Relaxed structures: BiFeO3

In BiFeO3, one Fe atom in 8 was replaced by Ga, Se or Sb. All runs used one cell of 40 atoms, in which the atoms and the lattice relaxed.

Ga substituting for Fe in BiFeO3 (R3c), 1 in 8, spin-polarized, relaxed in r2SCAN:
{"group": "R3", "cell": {"a": 11.147, "c": 13.867}, "sites": [["Bi", "3a", 0, 0, 0.5009], ["Bi", "3a", 0, 0, 0.9977], ["Bi", "9b", 0, 0.5018, 0.9999], ["Bi", "9b", 0.1645, 0.8306, 0.833], ["Fe", "3a", 0, 0, 0.7229], ["Fe", "9b", 0.001, 0.4989, 0.7217], ["Fe", "9b", 0.1654, 0.3338, 0.5552], ["Ga", "3a", 0, 0, 0.219], ["O", "9b", 0.0067, 0.7219, 0.4521], ["O", "9b", 0.0083, 0.7859, 0.953], ["O", "9b", 0.0096, 0.2217, 0.4508], ["O", "9b", 0.011, 0.2889, 0.9513], ["O", "9b", 0.0417, 0.1551, 0.1177], ["O", "9b", 0.0488, 0.8903, 0.6189], ["O", "9b", 0.1731, 0.1229, 0.2821], ["O", "9b", 0.1758, 0.0578, 0.7864]]}

Ga substituting for Fe in BiFeO3 (R3c), 1 in 8, spin-polarized, relaxed in PBEsol:
{"group": "R3", "cell": {"a": 11.089, "c": 13.679}, "sites": [["Bi", "3a", 0, 0, 0.4981], ["Bi", "3a", 0, 0, 0.9927], ["Bi", "9b", 0.0004, 0.504, 0.4959], ["Bi", "9b", 0.1643, 0.8307, 0.33], ["Fe", "3a", 0, 0, 0.7247], ["Fe", "9b", 0.0015, 0.4982, 0.7225], ["Fe", "9b", 0.1645, 0.3339, 0.5563], ["Ga", "3a", 0, 0, 0.2184], ["O", "9b", 0.0055, 0.7194, 0.4534], ["O", "9b", 0.0072, 0.7879, 0.9543], ["O", "9b", 0.0098, 0.2186, 0.4513], ["O", "9b", 0.0117, 0.2928, 0.9516], ["O", "9b", 0.0365, 0.1546, 0.1175], ["O", "9b", 0.0479, 0.8885, 0.6205], ["O", "9b", 0.1733, 0.1276, 0.2826], ["O", "9b", 0.1753, 0.0554, 0.7884]]}

Ga substituting for Fe in BiFeO3 (R3c), 1 in 8, spin-polarized, relaxed in r2SCAN+rVV10:
{"group": "R3", "cell": {"a": 11.109, "c": 13.738}, "sites": [["Bi", "3a", 0, 0, 0.4986], ["Bi", "3a", 0, 0, 0.9957], ["Bi", "9b", 0, 0.5015, 0.9977], ["Bi", "9b", 0.1647, 0.8311, 0.8308], ["Fe", "3a", 0, 0, 0.7228], ["Fe", "9b", 0.0008, 0.499, 0.7218], ["Fe", "9b", 0.1656, 0.3337, 0.5552], ["Ga", "3a", 0, 0, 0.2191], ["O", "9b", 0.0072, 0.721, 0.4528], ["O", "9b", 0.0085, 0.787, 0.9536], ["O", "9b", 0.0096, 0.2207, 0.4516], ["O", "9b", 0.0108, 0.2897, 0.9519], ["O", "9b", 0.0411, 0.1551, 0.1185], ["O", "9b", 0.0474, 0.8891, 0.6195], ["O", "9b", 0.1733, 0.1235, 0.2831], ["O", "9b", 0.1758, 0.0564, 0.787]]}

Se substituting for Fe in BiFeO3 (R3c), 1 in 8, spin-polarized, relaxed in PBEsol:
{"group": "R3", "cell": {"a": 11.151, "c": 13.923}, "sites": [["Bi", "3a", 0, 0, 0.0016], ["Bi", "3a", 0, 0, 0.4975], ["Bi", "9b", 0.0116, 0.5027, 0.495], ["Bi", "9b", 0.1672, 0.3373, 0.3341], ["Fe", "3a", 0, 0, 0.7183], ["Fe", "9b", 0.0022, 0.5025, 0.2234], ["Fe", "9b", 0.1665, 0.8328, 0.0561], ["O", "9b", 0.0089, 0.7204, 0.4519], ["O", "9b", 0.0102, 0.218, 0.4506], ["O", "9b", 0.0116, 0.7854, 0.9519], ["O", "9b", 0.0116, 0.2953, 0.9482], ["O", "9b", 0.0333, 0.1638, 0.1103], ["O", "9b", 0.0472, 0.8892, 0.6204], ["O", "9b", 0.1585, 0.1169, 0.2909], ["O", "9b", 0.1741, 0.0499, 0.787], ["Se", "3a", 0, 0, 0.2296]]}

Se substituting for Fe in BiFeO3 (R3c), 1 in 8, spin-polarized, relaxed in r2SCAN+rVV10:
{"group": "R3", "cell": {"a": 11.201, "c": 13.99}, "sites": [["Bi", "3a", 0, 0, 0.0067], ["Bi", "3a", 0, 0, 0.5002], ["Bi", "9b", 0.0146, 0.5022, 0.4943], ["Bi", "9b", 0.1681, 0.8317, 0.336], ["Fe", "3a", 0, 0, 0.7177], ["Fe", "9b", 0.0017, 0.5026, 0.2234], ["Fe", "9b", 0.1662, 0.3336, 0.0546], ["O", "9b", 0.008, 0.7226, 0.451], ["O", "9b", 0.0105, 0.2211, 0.4492], ["O", "9b", 0.0151, 0.7833, 0.9504], ["O", "9b", 0.0155, 0.2978, 0.9463], ["O", "9b", 0.0345, 0.1652, 0.1092], ["O", "9b", 0.0498, 0.8931, 0.6208], ["O", "9b", 0.1546, 0.1144, 0.2931], ["O", "9b", 0.173, 0.0511, 0.7873], ["Se", "3a", 0, 0, 0.235]]}

Sb substituting for Fe in BiFeO3 (R3c), 1 in 8, spin-polarized, relaxed in r2SCAN:
40
Lattice="-5.6405 3.2562 -4.6323 5.6407 3.2572 -4.6318 -0.0008 -6.5071 -4.6276" pbc="T T T"
Bi -0.005 0.013 -13.738
Bi -2.706 -1.545 -11.592
Bi 2.696 -1.549 -11.591
Bi 0.001 3.122 -11.594
O 0.392 -1.694 -10.921
O -1.674 0.508 -10.925
O 1.27 1.195 -10.926
Fe -0.004 0.005 -10.002
O -3.221 -3.33 -8.586
O 2.464 -3.332 -8.596
O -1.147 -1.085 -8.598
O 4.501 -1.123 -8.585
O -4.129 -0.467 -8.601
O 1.517 -0.438 -8.596
O -0.373 1.545 -8.601
O 1.652 3.817 -8.602
O -1.283 4.465 -8.586
Fe -2.796 -1.6 -7.731
Fe 2.786 -1.61 -7.729
Fe 0.004 3.232 -7.733
Bi 0 0.011 -6.964
O -1.736 -2.718 -6.259
O 1.312 -2.048 -6.279
O -2.447 -0.103 -6.282
O 3.229 -0.133 -6.262
O -4.59 2.159 -6.252
O 1.125 2.169 -6.286
O -1.495 2.859 -6.264
O 0.425 -5.045 -6.249
O 4.164 2.904 -6.245
Fe 2.823 1.623 -5.45
Fe -0.014 -3.245 -5.449
Fe -2.817 1.64 -5.45
Bi 2.823 -1.656 -4.668
Bi -2.859 -1.61 -4.669
Bi 0.025 3.28 -4.672
O -0.42 -1.656 -3.929
O 1.635 0.47 -3.938
O -1.235 1.186 -3.932
Sb -0.003 0.002 -2.958

Sb substituting for Fe in BiFeO3 (R3c), 1 in 8, spin-polarized, relaxed in PBEsol (doubtful):
40
Lattice="-5.6014 3.234 -4.5712 5.6031 3.235 -4.5725 0 -6.4693 -4.5721" pbc="T T T"
Bi -0.001 0.001 -13.479
Bi -2.668 -1.572 -11.379
Bi 2.695 -1.521 -11.378
Bi -0.03 3.098 -11.379
O 0.379 -1.683 -10.827
O -1.65 0.515 -10.827
O 1.268 1.174 -10.827
Fe -0.001 0.002 -9.889
Bi 0.014 -3.196 -9.153
Bi -2.778 1.587 -9.153
Bi 2.761 1.615 -9.153
O -3.221 -3.325 -8.502
O 2.404 -3.344 -8.5
O -1.135 -1.094 -8.52
O 4.488 -1.122 -8.504
O -4.101 -0.408 -8.498
O 1.514 -0.432 -8.521
O -0.384 1.532 -8.52
O 1.694 3.757 -8.498
O -1.272 4.452 -8.503
Fe -2.794 -1.583 -7.659
Fe 2.767 -1.625 -7.661
Fe 0.024 3.212 -7.659
Bi -0.002 0.001 -6.845
O -1.684 -2.733 -6.205
O 1.267 -2.029 -6.21
O -2.394 -0.083 -6.208
O 3.207 -0.087 -6.205
O 1.121 2.116 -6.209
O -1.529 2.826 -6.204
O 0.481 -5 -6.146
O -4.575 2.084 -6.146
O 4.088 2.922 -6.148
Fe 0.007 -3.238 -5.365
Fe -2.811 1.614 -5.364
Fe 2.8 1.63 -5.365
O -0.467 -1.669 -3.893
O 1.679 0.436 -3.892
O -1.217 1.241 -3.891
Sb -0.002 0.002 -2.919

Sb substituting for Fe in BiFeO3 (R3c), 1 in 8, spin-polarized, relaxed in r2SCAN+rVV10:
40
Lattice="-5.6217 3.2457 -4.5794 5.6202 3.2447 -4.5782 0.0001 -6.4901 -4.5786" pbc="T T T"
Bi -0.004 0.002 -13.551
Bi -2.695 -1.552 -11.431
Bi 2.689 -1.551 -11.431
Bi -0.005 3.111 -11.431
O 0.399 -1.692 -10.813
O -1.673 0.5 -10.813
O 1.262 1.198 -10.813
Fe -0.004 0.002 -9.892
Bi 0.025 -3.217 -9.161
Bi -2.806 1.587 -9.161
Bi 2.77 1.637 -9.161
O -3.222 -3.328 -8.5
O 2.444 -3.327 -8.512
O -1.14 -1.095 -8.514
O 4.492 -1.122 -8.499
O -4.11 -0.452 -8.515
O 1.516 -0.435 -8.514
O -0.384 1.536 -8.514
O 1.655 3.787 -8.514
O -1.279 4.457 -8.499
Fe -2.791 -1.6 -7.646
Fe 2.779 -1.611 -7.645
Fe 0.002 3.218 -7.645
Bi -0.003 0.003 -6.854
O 0.439 -5.032 -6.187
O -1.737 -2.723 -6.198
O 1.301 -2.035 -6.216
O -2.42 -0.108 -6.219
O 3.225 -0.137 -6.198
O -4.584 2.138 -6.187
O 1.111 2.151 -6.218
O -1.496 2.866 -6.2
O 4.137 2.902 -6.185
Fe -0.013 -3.24 -5.39
Fe -2.806 1.632 -5.391
Fe 2.809 1.614 -5.39
O -0.431 -1.648 -3.908
O 1.639 0.456 -3.909
O -1.218 1.197 -3.909
Sb -0.003 0.002 -2.933
